Relaxed structures: BaFeO3

The amount of Se in BaFeO3 was varied, by putting it in place of one O atom in cells of 40, 20 and 10 atoms. In each cell the atoms and the lattice relaxed.

BaFeO3 (Pm-3m), spin-polarized, relaxed in HISS:
{"group": "Pm-3m", "cell": {"a": 3.932}, "sites": [["Ba", "1a", 0, 0, 0], ["Fe", "1b", 0.5, 0.5, 0.5], ["O", "3c", 0, 0.5, 0.5]]}

Se substituting for O in BaFeO3 (Pm-3m), 8.33% Se, spin-polarized, relaxed in r2SCAN:
20
Lattice="4.2764 4.2992 3.8773 -4.2198 4.2403 -3.8773 -4.2198 4.2403 3.8773" pbc="T T T"
Fe -2.186 2.417 -1.922
Se -4.266 6.33 -1.922
Ba -0.011 4.369 -0.006
O -1.906 6.423 0.058
O -2.053 4.699 1.956
O -4.683 6.402 1.956
Fe -1.842 6.448 1.956
O 0.21 6.581 1.956
O -2.181 8.381 1.956
O -6.267 8.592 1.956
Fe -2.296 10.296 1.956
Fe -6.124 10.644 1.956
O -4.175 10.565 1.956
O -2.249 10.623 3.827
Ba -0.011 4.369 3.917
O -1.906 6.423 3.853
O 1.971 6.382 3.961
Ba 0.078 8.462 4.06
O -2.005 8.149 5.833
Ba 0.078 8.462 7.606

Se substituting for O in BaFeO3 (Pm-3m), 8.33% Se, spin-polarized, relaxed in PBEsol:
20
Lattice="4.2206 4.2387 3.844 -4.1626 4.1784 -3.844 -4.1626 4.1784 3.844" pbc="T T T"
Fe -2.147 2.353 -1.905
Se -4.205 6.245 -1.905
Ba -0.011 4.316 -0.013
O -1.885 6.332 0.056
O -2.037 4.588 1.939
O -4.573 6.314 1.939
Fe -1.85 6.341 1.939
O 0.209 6.469 1.939
O -2.141 8.265 1.939
O -6.183 8.48 1.939
Fe -2.255 10.17 1.939
O -4.114 10.43 1.939
Fe -6.057 10.492 1.939
O -1.885 6.332 3.822
O -2.196 10.467 3.799
Ba -0.011 4.316 3.89
O 1.966 6.289 3.922
Ba 0.069 8.33 4.018
O -1.992 8.069 5.783
Ba 0.069 8.33 7.548

Se substituting for O in BaFeO3 (Pm-3m), 8.33% Se, spin-polarized, relaxed in HSE06:
20
Lattice="4.2825 4.3125 3.8732 -4.2396 4.2671 -3.8732 -4.2396 4.2671 3.8732" pbc="T T T"
Fe -2.184 2.41 -1.92
Se -4.303 6.373 -1.92
Ba -0.04 4.399 -0.003
O -1.965 6.46 0.075
O -2.074 4.732 1.954
O -4.714 6.442 1.954
Fe -1.865 6.479 1.954
O 0.197 6.612 1.954
O -2.223 8.429 1.954
O -6.264 8.719 1.954
Fe -2.332 10.309 1.954
O -4.188 10.628 1.954
Fe -6.137 10.667 1.954
O -1.965 6.46 3.833
Ba -0.04 4.399 3.91
O 2.002 6.442 3.896
O -2.238 10.709 3.884
Ba 0.074 8.48 4.053
O -2.002 8.139 5.827
Ba 0.074 8.48 7.601

Se substituting for O in BaFeO3 (Pm-3m), 16.7% Se, spin-polarized, relaxed in r2SCAN:
10
Lattice="3.9606 -0.0906 4.2517 -0.3443 4.3934 4.5121 -0.044 -4.2668 4.3854" pbc="T T T"
O -0.032 -1.995 2.543
Ba -0.13 -0.047 4.596
O 1.3 2.264 5.065
Fe 2.131 -2.167 6.144
Se 3.728 1.605 6.349
O 1.759 -0.524 6.589
Fe 1.441 2.659 6.736
Ba -0.099 0.036 8.508
O 1.759 2.451 8.655
O 1.86 0.272 10.819

Se substituting for O in BaFeO3 (Pm-3m), 16.7% Se, spin-polarized, relaxed in PBEsol:
10
Lattice="3.9 -0.0884 4.241 -0.3179 4.347 4.4822 -0.0318 -4.2272 4.3624" pbc="T T T"
Ba -0.095 -0.07 4.577
O 1.299 2.236 5.027
Fe 2.108 -2.149 6.125
Se 3.668 1.566 6.34
O 1.74 -0.505 6.544
Fe 1.455 2.62 6.698
O 3.862 -2.064 6.805
Ba -0.066 0.031 8.455
O 1.755 2.45 8.606
O 1.866 0.279 10.733
